Relaxed structures: KCuTe

In KCuTe, every K atom was replaced by Rb or Cs. Each began in the structure of KCuTe, and the atoms and the lattice relaxed within its symmetry.

KCuTe (P-6m2), relaxed in PBEsol (VASP):
{"group": "P-6m2", "cell": {"a": 4.391, "c": 5.05}, "sites": [["Cu", "1d", "1/3", "2/3", 0.5], ["K", "1a", 0, 0, 0], ["Te", "1f", "2/3", "1/3", 0.5]]}

KCuTe (P-6m2), relaxed in LDA (Quantum ESPRESSO):
{"group": "P-6m2", "cell": {"a": 4.349, "c": 4.884}, "sites": [["Cu", "1d", "1/3", "2/3", 0.5], ["K", "1a", 0, 0, 0], ["Te", "1f", "2/3", "1/3", 0.5]]}

RbCuTe (P-6m2), relaxed in PBEsol (VASP):
{"group": "P-6m2", "cell": {"a": 4.415, "c": 5.335}, "sites": [["Cu", "1d", "1/3", "2/3", 0.5], ["Rb", "1a", 0, 0, 0], ["Te", "1f", "2/3", "1/3", 0.5]]}

RbCuTe (P-6m2), relaxed in LDA (Quantum ESPRESSO):
{"group": "P-6m2", "cell": {"a": 4.372, "c": 5.185}, "sites": [["Cu", "1d", "1/3", "2/3", 0.5], ["Rb", "1a", 0, 0, 0], ["Te", "1f", "2/3", "1/3", 0.5]]}

CsCuTe (P-6m2), relaxed in PBEsol (VASP):
{"group": "P-6m2", "cell": {"a": 4.435, "c": 5.68}, "sites": [["Cs", "1a", 0, 0, 0], ["Cu", "1d", "1/3", "2/3", 0.5], ["Te", "1f", "2/3", "1/3", 0.5]]}

CsCuTe (P-6m2), relaxed in LDA (Quantum ESPRESSO):
{"group": "P-6m2", "cell": {"a": 4.389, "c": 5.548}, "sites": [["Cs", "1a", 0, 0, 0], ["Cu", "1d", "1/3", "2/3", 0.5], ["Te", "1f", "2/3", "1/3", 0.5]]}

RbCuTe (P-6m2), held on the lattice of KCuTe, relaxed in r2SCAN (VASP):
{"group": "P-6m2", "cell": {"a": 4.432, "c": 5.083}, "sites": [["Cu", "1d", "1/3", "2/3", 0.5], ["Rb", "1a", 0, 0, 0], ["Te", "1f", "2/3", "1/3", 0.5]]}

RbCuTe (P-6m2), held on the lattice of KCuTe, relaxed in PBEsol (VASP):
{"group": "P-6m2", "cell": {"a": 4.391, "c": 5.05}, "sites": [["Cu", "1d", "1/3", "2/3", 0.5], ["Rb", "1a", 0, 0, 0], ["Te", "1f", "2/3", "1/3", 0.5]]}

RbCuTe (P-6m2), held on the lattice of KCuTe, relaxed in LDA (Quantum ESPRESSO):
{"group": "P-6m2", "cell": {"a": 4.348, "c": 4.884}, "sites": [["Cu", "1d", "1/3", "2/3", 0.5], ["Rb", "1a", 0, 0, 0], ["Te", "1f", "2/3", "1/3", 0.5]]}
